Relaxed structures: SrNiBr6

In SrNiBr6, every Ni atom was replaced by Pd or Pt. Each began in the structure of SrNiBr6, and the atoms and the lattice relaxed within its symmetry.

SrNiBr6 (R-3), relaxed in MS0 (VASP):
{"group": "R-3", "cell": {"a": 6.657, "c": 18.699}, "sites": [["Br", "18f", 0.0157, 0.613, 0.0931], ["Ni", "3b", 0, 0, 0.5], ["Sr", "3a", 0, 0, 0]]}

SrNiBr6 (R-3), relaxed in AM05 (SIESTA):
{"group": "R-3", "cell": {"a": 6.459, "c": 18.323}, "sites": [["Br", "18f", 0.0015, 0.5919, 0.0926], ["Ni", "3b", 0, 0, 0.5], ["Sr", "3a", 0, 0, 0]]}

SrPdBr6 (R-3), relaxed in HSE06 (VASP):
{"group": "R-3", "cell": {"a": 6.775, "c": 18.859}, "sites": [["Br", "18f", 0.0138, 0.6199, 0.0915], ["Pd", "3b", 0, 0, 0.5], ["Sr", "3a", 0, 0, 0]]}

SrPdBr6 (R-3), relaxed in PBEsol (VASP):
{"group": "R-3", "cell": {"a": 6.569, "c": 18.764}, "sites": [["Br", "18f", 0.0012, 0.6068, 0.9087], ["Pd", "3b", 0, 0, 0.5], ["Sr", "3a", 0, 0, 0]]}

SrPdBr6 (R-3), relaxed in MS0 (VASP):
{"group": "R-3", "cell": {"a": 6.773, "c": 18.936}, "sites": [["Br", "18f", 0.0119, 0.6186, 0.0915], ["Pd", "3b", 0, 0, 0.5], ["Sr", "3a", 0, 0, 0]]}

SrPtBr6 (R-3), relaxed in PBEsol (VASP):
{"group": "R-3", "cell": {"a": 6.625, "c": 18.718}, "sites": [["Br", "18f", 0.003, 0.3926, 0.0911], ["Pt", "3b", 0, 0, 0.5], ["Sr", "3a", 0, 0, 0]]}

SrPtBr6 (R-3), relaxed in r2SCAN (VASP):
{"group": "R-3", "cell": {"a": 6.743, "c": 18.904}, "sites": [["Br", "18f", 0.0094, 0.3914, 0.0913], ["Pt", "3b", 0, 0, 0.5], ["Sr", "3a", 0, 0, 0]]}

SrPtBr6 (R-3), relaxed in MS0 (VASP):
{"group": "R-3", "cell": {"a": 6.789, "c": 18.918}, "sites": [["Br", "18f", 0.0139, 0.62, 0.0917], ["Pt", "3b", 0, 0, 0.5], ["Sr", "3a", 0, 0, 0]]}

SrPtBr6 (R-3), relaxed in AM05 (SIESTA):
{"group": "R-3", "cell": {"a": 6.659, "c": 18.449}, "sites": [["Br", "18f", 0.0006, 0.3967, 0.9094], ["Pt", "3b", 0, 0, 0.5], ["Sr", "3a", 0, 0, 0]]}

SrPtBr6 (R-3), held on the lattice of SrNiBr6, relaxed in HSE06 (VASP):
{"group": "R-3", "cell": {"a": 6.67, "c": 18.585}, "sites": [["Br", "18f", 0.0072, 0.6145, 0.0912], ["Pt", "3b", 0, 0, 0.5], ["Sr", "3a", 0, 0, 0]]}

SrPtBr6 (R-3), held on the lattice of SrNiBr6, relaxed in PBEsol (VASP):
{"group": "R-3", "cell": {"a": 6.422, "c": 18.613}, "sites": [["Br", "18f", 0.0069, 0.3954, 0.9089], ["Pt", "3b", 0, 0, 0.5], ["Sr", "3a", 0, 0, 0]]}

SrPtBr6 (R-3), held on the lattice of SrNiBr6, relaxed in r2SCAN (VASP):
{"group": "R-3", "cell": {"a": 6.572, "c": 18.737}, "sites": [["Br", "18f", 0.0004, 0.3891, 0.0911], ["Pt", "3b", 0, 0, 0.5], ["Sr", "3a", 0, 0, 0]]}

SrPtBr6 (R-3), held on the lattice of SrNiBr6, relaxed in MS0 (VASP):
{"group": "R-3", "cell": {"a": 6.659, "c": 18.696}, "sites": [["Br", "18f", 0.0065, 0.3928, 0.0914], ["Pt", "3b", 0, 0, 0.5], ["Sr", "3a", 0, 0, 0]]}
